Relaxed structures: WMo3S4Se4

One point defect at a time was put into WMo3S4Se4: Se-on-S antisite (site 2 of 4); Se vacancy (site 4 of 4); Mo vacancy (site 3 of 3). The perfect cell has 24 atoms. Its lattice was held, and the atoms relaxed.

WMo3S4Se4 (Pm), relaxed in PBE+D3(BJ) (VASP):
{"group": "Pm", "cell": {"a": 5.557, "b": 3.213, "c": 12.5, "beta": 90.89}, "sites": [["Mo", "1a", 0.8341, 0, 0.7505], ["Mo", "1b", 0.3334, 0.5, 0.7504], ["Mo", "1b", 0.6617, 0.5, 0.2498], ["S", "1a", 0.1628, 0, 0.6285], ["S", "1b", 0.3289, 0.5, 0.125], ["S", "1b", 0.3359, 0.5, 0.3742], ["S", "1b", 0.6708, 0.5, 0.8722], ["Se", "1a", 0.1728, 0, 0.8882], ["Se", "1a", 0.8274, 0, 0.1136], ["Se", "1a", 0.8389, 0, 0.3852], ["Se", "1b", 0.6621, 0.5, 0.6131], ["W", "1a", 0.1712, 0, 0.2492]]}

A neutral Se-on-S antisite (site 2 of 4) in WMo3S4Se4 (Pm), 24-atom cell, relaxed in PBE+D3(BJ) (VASP):
24
Lattice="-5.5572 -3.2127 -0.0418 5.5572 -3.2127 0.0418 0.1001 -3.2127 12.4997" pbc="T T T"
Se -4.574 -3.213 1.367
Se 0.98 -3.213 1.38
S -1.803 -4.818 1.561
S -1.803 -1.608 1.561
Mo -0.899 -6.425 3.091
Mo -3.659 -4.834 3.07
Mo 1.898 -4.804 3.112
Mo -0.885 -3.213 3.092
S 0.954 -3.213 4.63
Se 0.958 -6.425 4.798
Se -1.826 -4.819 4.802
Se 3.731 -4.819 4.844
Se -0.853 -6.425 7.688
Se -0.846 -3.213 7.682
S -3.638 -4.82 7.8
S 1.919 -4.818 7.841
W 1.013 -6.425 9.394
Mo -1.817 -4.817 9.37
Mo 3.74 -4.821 9.412
W 1.014 -3.213 9.396
S 1.903 -8.031 10.955
S 1.903 -4.82 10.955
Se -0.883 -6.425 11.076
Se 4.676 -6.425 11.121

A neutral Se vacancy (site 4 of 4) in WMo3S4Se4 (Pm), 24-atom cell, relaxed in PBE+D3(BJ) (VASP):
23
Lattice="-5.5572 -3.2127 -0.0418 5.5572 -3.2127 0.0418 0.1001 -3.2127 12.4997" pbc="T T T"
Se -4.574 -3.213 1.382
Se 0.987 -3.213 1.418
S -1.804 -4.821 1.601
S -1.804 -1.605 1.601
Mo -0.885 -6.425 3.132
Mo -3.665 -4.819 3.111
Mo -0.882 -3.213 3.123
Mo 1.892 -4.819 3.153
S 0.955 -6.425 4.669
S 0.952 -3.213 4.669
Se -1.822 -4.811 4.841
Se 3.735 -4.827 4.883
Se -0.84 -6.425 7.665
S -3.653 -4.816 7.784
S 1.904 -4.822 7.826
Mo -1.792 -4.768 9.345
W 1.006 -6.425 9.371
Mo 3.765 -4.87 9.387
W 0.961 -3.213 9.377
S 1.921 -8.064 10.914
S 1.921 -4.787 10.914
Se -0.919 -6.425 11.032
Se 4.675 -6.425 11.121

A neutral Mo vacancy (site 3 of 3) in WMo3S4Se4 (Pm), 24-atom cell, relaxed in PBE+D3(BJ) (VASP):
23
Lattice="-5.5572 -3.2127 -0.0418 5.5572 -3.2127 0.0418 0.1001 -3.2127 12.4997" pbc="T T T"
Se -4.583 -3.213 1.376
S -1.941 -4.979 1.54
S 3.616 -4.66 1.581
Se 0.545 -3.213 1.682
Mo -0.864 -6.425 3.14
Mo -3.663 -4.89 3.071
Mo 1.894 -4.748 3.113
S 1.025 -6.425 4.624
Se 3.889 -4.97 4.735
Se -1.668 -4.668 4.693
S 1.335 -3.213 4.839
Se -0.861 -6.425 7.658
Se -0.847 -3.213 7.676
S -3.642 -4.814 7.788
S 1.915 -4.824 7.83
W 1.002 -6.425 9.382
Mo -1.822 -4.818 9.357
Mo 3.735 -4.82 9.399
W 1.016 -3.213 9.384
S 1.895 -8.025 10.947
S 1.895 -4.826 10.947
Se -0.892 -6.425 11.065
Se 4.676 -6.425 11.102
